Relaxed structures: VW

One point defect at a time was put into VW: V-on-W antisite; C interstitial. The perfect cell has 32 atoms. Its lattice was held, and the atoms relaxed.

VW (Fd-3m), relaxed in r2SCAN:
{"group": "Fd-3m", "origin": 2, "cell": {"a": 6.155}, "sites": [["V", "8b", 0.125, 0.125, 0.625], ["W", "8a", 0.125, 0.125, 0.125]]}

VW (Fd-3m), relaxed in PBEsol:
{"group": "Fd-3m", "origin": 2, "cell": {"a": 6.121}, "sites": [["V", "8b", 0.125, 0.125, 0.625], ["W", "8a", 0.125, 0.125, 0.125]]}

A neutral V-on-W antisite in VW (Fd-3m), 32-atom cell, relaxed in r2SCAN:
{"group": "F-43m", "cell": {"a": 12.309}, "sites": [["V", "4a", 0, 0, 0], ["V", "4c", 0.25, 0.25, 0.25], ["V", "4d", 0.25, 0.25, 0.75], ["V", "16e", 0.1244, 0.1244, 0.1244], ["V", "16e", 0.125, 0.125, 0.625], ["V", "24f", 0, 0, 0.2485], ["W", "4b", 0, 0, 0.5], ["W", "16e", 0.1241, 0.1241, 0.8759], ["W", "16e", 0.1251, 0.1251, 0.3749], ["W", "24g", 0.0002, 0.25, 0.75]]}

A neutral V-on-W antisite in VW (Fd-3m), 32-atom cell, relaxed in PBEsol:
{"group": "F-43m", "cell": {"a": 12.241}, "sites": [["V", "4a", 0, 0, 0], ["V", "4c", 0.25, 0.25, 0.25], ["V", "4d", 0.25, 0.25, 0.75], ["V", "16e", 0.1243, 0.1243, 0.1243], ["V", "16e", 0.125, 0.125, 0.625], ["V", "24f", 0, 0, 0.2487], ["W", "4b", 0, 0, 0.5], ["W", "16e", 0.124, 0.124, 0.876], ["W", "16e", 0.1251, 0.1251, 0.3749], ["W", "24g", 0.0002, 0.25, 0.75]]}

A neutral C interstitial in VW (Fd-3m), 32-atom cell, relaxed in r2SCAN:
33
Lattice="0 6.1546 6.1546 6.1546 0 6.1546 6.1546 6.1546 0" pbc="T T T"
W 1.547 1.533 1.536
W 4.612 4.965 1.531
V 3.118 3.076 3.025
V 6.183 6.198 3.101
W 6.168 9.225 3.087
W 4.608 1.533 4.596
W 1.535 4.604 4.609
V 4.607 4.616 4.601
W 7.69 4.603 4.609
W 4.617 7.687 4.621
V 7.69 7.69 4.609
V 6.173 3.073 6.125
V 3.056 6.112 6.129
W 6.176 6.104 6.122
V 9.197 6.198 6.116
W 9.211 9.225 6.13
W 3.103 9.233 6.177
V 6.106 9.23 6.192
W 4.612 4.555 7.686
V 7.697 4.616 7.691
V 4.612 7.333 7.686
W 7.677 7.687 7.681
V 10.767 7.765 7.686
C 4.612 9.172 7.686
V 7.682 10.771 7.681
V 6.169 6.112 9.242
W 6.122 9.233 9.195
V 9.206 9.228 9.247
W 9.203 12.258 9.25
W 9.188 6.211 9.264
V 7.69 7.69 10.763
V 10.772 10.771 10.77
W 6.191 6.211 12.262

A neutral C interstitial in VW (Fd-3m), 32-atom cell, relaxed in PBEsol:
33
Lattice="0 6.1205 6.1205 6.1205 0 6.1205 6.1205 6.1205 0" pbc="T T T"
W 1.539 1.524 1.527
W 4.587 4.94 1.523
V 3.103 3.059 3.007
V 6.149 6.165 3.085
W 6.134 9.174 3.07
W 4.582 1.524 4.57
W 1.526 4.578 4.583
V 4.582 4.591 4.576
W 7.647 4.579 4.583
W 4.591 7.645 4.596
V 7.647 7.648 4.583
V 6.139 3.056 6.091
V 3.04 6.078 6.096
W 6.142 6.07 6.088
V 9.145 6.165 6.081
W 3.087 9.183 6.143
W 9.16 9.174 6.096
V 6.071 9.179 6.159
W 4.587 4.529 7.643
V 7.653 4.591 7.648
V 4.587 7.288 7.643
W 7.634 7.645 7.639
V 10.707 7.721 7.643
C 4.587 9.12 7.643
V 7.64 10.712 7.639
W 6.087 9.183 9.143
V 6.134 6.078 9.19
W 9.135 6.177 9.215
V 9.155 9.176 9.196
W 9.152 12.19 9.198
V 7.647 7.648 10.703
V 10.712 10.712 10.71
W 6.158 6.177 12.192
